Relaxed structures: Al2NP

The amount of O in Al2NP was varied, by putting it in place of one N atom in cells of 64, 32 and 16 atoms. In each cell the atoms and the lattice relaxed.

O substituting for N in Al2NP (R3m), 6.25% O, relaxed in PBE+D3(BJ):
64
Lattice="-7.1952 0 6.7153 4.6856 -6.9461 5.2169 4.6856 6.9461 5.2169" pbc="T T T"
Al 2.614 0 2.917
Al -0.261 -1.739 3.282
Al -0.261 1.739 3.282
N 1.762 -1.746 3.535
N 1.762 1.746 3.535
Al -3.211 0 3.655
N -1.179 0 3.916
Al 2.015 -5.22 5.398
Al 2.014 -1.758 5.418
Al 2.014 1.758 5.418
Al 2.015 5.22 5.398
Al -0.954 -3.471 5.797
Al -0.906 0 5.791
Al -0.954 3.471 5.797
P 4.12 -5.214 6.188
P 4.131 -1.759 6.171
Al -3.935 -1.731 6.169
Al -3.935 1.731 6.169
P 4.131 1.759 6.171
P 4.12 5.214 6.188
Al -6.911 0 6.534
P 1.157 -3.491 6.559
P 1.195 0 6.56
P 1.157 3.491 6.559
P -1.818 -1.712 6.934
P -1.818 1.712 6.934
P -4.796 0 7.312
Al 4.425 -1.741 8.486
Al 4.425 1.741 8.486
N 6.467 -1.73 8.728
N 6.467 1.73 8.728
Al 1.506 -3.527 8.861
Al 1.478 0 8.858
Al 1.506 3.527 8.861
N 3.509 -3.487 9.126
N 3.5 0 9.11
N 3.509 3.487 9.126
Al -1.501 -5.275 9.238
Al -1.36 -2.07 9.15
Al -1.36 2.07 9.15
Al -1.501 5.275 9.238
N 0.545 -5.233 9.499
N 0.558 -1.801 9.482
N 0.558 1.801 9.482
N 0.545 5.233 9.499
Al -4.499 -3.488 9.622
Al -4.499 3.488 9.622
N -2.407 -3.551 9.87
N -2.407 3.551 9.87
O -2.707 0 9.967
Al 3.75 0 10.993
Al 0.775 -1.752 11.372
Al 0.775 1.752 11.372
Al -2.282 0 11.735
Al -2.187 -3.5 11.764
P 5.854 0 11.777
Al -2.187 3.5 11.764
P 2.882 -1.726 12.146
P 2.882 1.726 12.146
P -0.139 0 12.44
P -0.077 -3.474 12.535
P -0.077 3.474 12.535
Al 0.18 0 14.789
N 2.235 0 15.074

O substituting for N in Al2NP (R3m), 12.5% O, relaxed in PBE+D3(BJ) (doubtful: the k-mesh, or the interpolation on it, may be too coarse):
32
Lattice="5.9574 -3.4693 -0.7543 5.9574 3.4693 -0.7543 -2.5265 0 11.937" pbc="T T T"
P 8.384 0 -0.166
P 5.401 -1.729 0.213
P 5.401 1.729 0.213
P 2.43 0 0.588
Al 8.673 0 2.134
N 10.735 0 2.392
Al 5.745 -1.824 2.504
Al 5.745 1.824 2.504
N 7.743 -1.745 2.769
N 7.743 1.745 2.769
Al 2.638 0 2.899
O 4.745 0 3.169
Al 4.999 0 5.028
Al 2.02 -1.727 5.413
Al 2.02 1.727 5.413
Al -0.943 0 5.79
P 7.112 0 5.784
P 4.138 -1.734 6.165
P 4.138 1.734 6.165
P 1.164 0 6.566
Al 7.412 0 8.112
N 9.458 0 8.361
Al 4.43 -1.737 8.492
Al 4.43 1.737 8.492
N 6.481 -1.735 8.739
N 6.481 1.735 8.739
Al 1.454 0 8.875
N 3.501 0 9.118
Al 3.748 0 10.998
Al 0.758 -1.739 11.375
Al 0.758 1.739 11.375
Al -2.218 0 11.754

O substituting for N in Al2NP (R3m), 25% O, relaxed in PBE+D3(BJ):
16
Lattice="5.9192 -3.4451 -0.7486 -6.0927 -3.7338 0.7069 1.1736 -3.5936 -5.8844" pbc="T T T"
P 3.575 -7.048 -5.299
P 0.509 -9.059 -5.052
P 0.471 -5.597 -4.819
P -2.565 -7.271 -4.663
Al 1.235 -4.704 -2.892
N 3.007 -5.208 -2.408
Al -2.21 -7.253 -2.337
Al -2.054 -3.611 -2.225
O -0.356 -7.641 -1.955
Al -5.129 -5.554 -1.967
N 0.048 -3.486 -2.034
N -3.082 -5.483 -1.735
Al 0.27 -3.645 -0.162
Al 0.181 -0.229 -0.119
Al -2.812 -5.425 0.128
Al -2.805 -1.855 0.227
